Hexagonal Li2AuAgZn2 from first principles

The starting structure is that of LiAuSn (P6_3/mmc), with half of the Au replaced by Ag and Sn replaced by Zn in one ordered arrangement.

VASP relaxed the cell in PBE, with PBE PAW potentials (Li_sv, Zn, Ag, Au), a 520 eV cutoff, Gaussian smearing of 0.1 eV. A copy was also relaxed with the machine-learned potential SevenNet-l3i5.

Computing times, on virtual CPUs of a shared server
Method | k-points | One run
PBE (VASP) | 10×10×8 | 1.8 min on 1 CPU
rSCAN (VASP) | 10×10×8 | 3.5 min on 4 CPUs
SevenNet-l3i5 | n/a | under 1 s on 1 CPU
One run is the wall time to compute the 6-atom cell from scratch, at fixed geometry with those k-points, plus any analysis of its bands, orbitals and charges, which differs between methods.

A machine-learned potential finds that this structure, once disturbed, distorts and gains at least 25 meV per atom. The density of states is a broadened average over interpolated bands, and can be 20% or more from the value at the Fermi level itself.

The crystal is hexagonal, P-6m2 (No. 187), with a = 4.551 Å, c = 5.409 Å. Its sites are Li 2i (2/3, 1/3, 0.255); Zn 1c (1/3, 2/3, 0), 1b (0, 0, 1/2); Ag 1a (0, 0, 0); Au 1d (1/3, 2/3, 1/2).

Method | Formation energy (eV/atom) | Volume per atom (Å³) | Bulk modulus (GPa) | Density of states at E_F (states/eV per atom)
PBE | −0.294 | 16.17 | n/a | 0.33
SevenNet-l3i5 | −0.308 | 16.17 | 65 | n/a

It has no band gap in PBE.

At 0 K, SevenNet-l3i5 finds it unstable, with imaginary vibration at the zone centre (down to 36i cm⁻¹).